Relaxed structures: WMoSe2Te2

In WMoSe2Te2, every Mo atom was replaced by Ti, V or Re. Each began in the structure of WMoSe2Te2, and the atoms and the lattice relaxed within its symmetry.

WReSe2Te2 (P-6m2), unstable to distortion according to a learned potential, relaxed in rev-vdW-DF2 (VASP):
{"group": "P-6m2", "cell": {"a": 3.358, "c": 13.762}, "sites": [["Re", "1a", 0, 0, 0], ["Se", "2g", 0, 0, 0.3787], ["Te", "2h", "1/3", "2/3", 0.1385], ["W", "1d", "1/3", "2/3", 0.5]]}

WVSe2Te2 (P-6m2), held on the lattice of WMoSe2Te2, spin-polarized, relaxed in rev-vdW-DF2 (VASP):
{"group": "P-6m2", "cell": {"a": 3.413, "c": 13.619}, "sites": [["Se", "2g", 0, 0, 0.3789], ["Te", "2h", "1/3", "2/3", 0.1329], ["V", "1a", 0, 0, 0], ["W", "1d", "1/3", "2/3", 0.5]]}
